Relaxed structures: ScInAl2N4

One point defect at a time was put into ScInAl2N4: N vacancy (next to 3 Al and 1 Sc); Al vacancy (site 2 of 2); Sc vacancy. The perfect cell has 32 atoms. Its lattice was held, and the atoms relaxed.

A neutral N vacancy (next to 3 Al and 1 Sc) in ScInAl2N4 (P3m1), 32-atom cell, spin-polarized, relaxed in r2SCAN (VASP):
{"group": "P3m1", "cell": {"a": 6.621, "c": 10.694}, "sites": [["Al", "1b", "1/3", "2/3", 0.5067], ["Al", "1b", "1/3", "2/3", 0.9985], ["Al", "3d", 0.331, 0.1655, 0.5067], ["Al", "3d", 0.3457, 0.1728, 0.9968], ["In", "1a", 0, 0, 0.2496], ["In", "3d", 0.5001, 0.0002, 0.2524], ["N", "1a", 0, 0, 0.4541], ["N", "1b", "1/3", "2/3", 0.1733], ["N", "1b", "1/3", "2/3", 0.6808], ["N", "3d", 0.0002, 0.5001, 0.458], ["N", "3d", 0.0008, 0.5004, 0.9461], ["N", "3d", 0.3279, 0.1639, 0.6806], ["N", "3d", 0.3338, 0.1669, 0.1708], ["Sc", "1a", 0, 0, 0.7587], ["Sc", "3d", 0.5001, 0.0002, 0.7462]]}

A neutral N vacancy (next to 3 Al and 1 Sc) in ScInAl2N4 (P3m1), 32-atom cell, spin-polarized, relaxed in PBE (VASP):
{"group": "P3m1", "cell": {"a": 6.665, "c": 10.762}, "sites": [["Al", "1b", "1/3", "2/3", 0.5071], ["Al", "1b", "1/3", "2/3", 0.9976], ["Al", "3d", 0.3312, 0.1656, 0.5072], ["Al", "3d", 0.3462, 0.1731, 0.9962], ["In", "1a", 0, 0, 0.2499], ["In", "3d", 0.5001, 0.0002, 0.2526], ["N", "1a", 0, 0, 0.4552], ["N", "1b", "1/3", "2/3", 0.1727], ["N", "1b", "1/3", "2/3", 0.6819], ["N", "3d", 0.0001, 0.5001, 0.4591], ["N", "3d", 0.0009, 0.5004, 0.9447], ["N", "3d", 0.3279, 0.1639, 0.6818], ["N", "3d", 0.3338, 0.1669, 0.1703], ["Sc", "1a", 0, 0, 0.7571], ["Sc", "3d", 0, 0.5, 0.7458]]}

A neutral Al vacancy (site 2 of 2) in ScInAl2N4 (P3m1), 32-atom cell, spin-polarized, relaxed in r2SCAN (VASP):
{"group": "P3m1", "cell": {"a": 6.621, "c": 10.694}, "sites": [["Al", "1a", 0, 0, 0.5052], ["Al", "3d", 0.5003, 0.0006, 0.506], ["Al", "3d", 0.5015, 0.0029, 0.9985], ["In", "1c", "2/3", "1/3", 0.2544], ["In", "3d", 0.1729, 0.3457, 0.2517], ["N", "1a", 0, 0, 0.2057], ["N", "1a", 0, 0, 0.6795], ["N", "1c", "2/3", "1/3", 0.4573], ["N", "1c", "2/3", "1/3", 0.9468], ["N", "3d", 0.1674, 0.3348, 0.4571], ["N", "3d", 0.1929, 0.3858, 0.9396], ["N", "3d", 0.5008, 0.0015, 0.6784], ["N", "3d", 0.5025, 0.0049, 0.1725], ["Sc", "1c", "2/3", "1/3", 0.7461], ["Sc", "3d", 0.1676, 0.3351, 0.7455]]}

A neutral Al vacancy (site 2 of 2) in ScInAl2N4 (P3m1), 32-atom cell, spin-polarized, relaxed in PBE (VASP):
{"group": "P3m1", "cell": {"a": 6.665, "c": 10.762}, "sites": [["Al", "1a", 0, 0, 0.5052], ["Al", "3d", 0.5004, 0.0009, 0.5065], ["Al", "3d", 0.501, 0.0021, 0.9974], ["In", "1c", "2/3", "1/3", 0.254], ["In", "3d", 0.1727, 0.3455, 0.252], ["N", "1a", 0, 0, 0.2091], ["N", "1a", 0, 0, 0.6802], ["N", "1c", "2/3", "1/3", 0.4574], ["N", "1c", "2/3", "1/3", 0.946], ["N", "3d", 0.1676, 0.3352, 0.4583], ["N", "3d", 0.1932, 0.3863, 0.9379], ["N", "3d", 0.501, 0.0019, 0.6792], ["N", "3d", 0.5023, 0.0046, 0.172], ["Sc", "1c", "2/3", "1/3", 0.7462], ["Sc", "3d", 0.1676, 0.3352, 0.745]]}

A neutral Sc vacancy in ScInAl2N4 (P3m1), 32-atom cell, spin-polarized, relaxed in r2SCAN (VASP):
{"group": "P3m1", "cell": {"a": 6.621, "c": 10.694}, "sites": [["Al", "1c", "2/3", "1/3", 0.5042], ["Al", "1c", "2/3", "1/3", 0.9995], ["Al", "3d", 0.1631, 0.3261, 0.998], ["Al", "3d", 0.1679, 0.3358, 0.5043], ["In", "1b", "1/3", "2/3", 0.2509], ["In", "3d", 0.3338, 0.1669, 0.2512], ["N", "1b", "1/3", "2/3", 0.4556], ["N", "1b", "1/3", "2/3", 0.9662], ["N", "1c", "2/3", "1/3", 0.173], ["N", "1c", "2/3", "1/3", 0.678], ["N", "3d", 0.1583, 0.3166, 0.677], ["N", "3d", 0.1666, 0.3331, 0.1723], ["N", "3d", 0.3333, 0.1666, 0.9486], ["N", "3d", 0.3339, 0.1669, 0.4549], ["Sc", "3d", 0.3384, 0.1692, 0.7491]]}

A neutral Sc vacancy in ScInAl2N4 (P3m1), 32-atom cell, spin-polarized, relaxed in PBE (VASP) (doubtful):
{"group": "P3m1", "cell": {"a": 6.665, "c": 10.762}, "sites": [["Al", "1c", "2/3", "1/3", 0.5052], ["Al", "1c", "2/3", "1/3", 0.9974], ["Al", "3d", 0.1658, 0.3316, 0.9953], ["Al", "3d", 0.1681, 0.3363, 0.5058], ["In", "1b", "1/3", "2/3", 0.2506], ["In", "3d", 0.3338, 0.1669, 0.2518], ["N", "1b", "1/3", "2/3", 0.4557], ["N", "1b", "1/3", "2/3", 0.9659], ["N", "1c", "2/3", "1/3", 0.1727], ["N", "1c", "2/3", "1/3", 0.6787], ["N", "3d", 0.1573, 0.3145, 0.678], ["N", "3d", 0.1661, 0.3322, 0.1721], ["N", "3d", 0.3336, 0.1668, 0.9482], ["N", "3d", 0.334, 0.167, 0.4553], ["Sc", "3d", 0.3376, 0.1688, 0.7492]]}
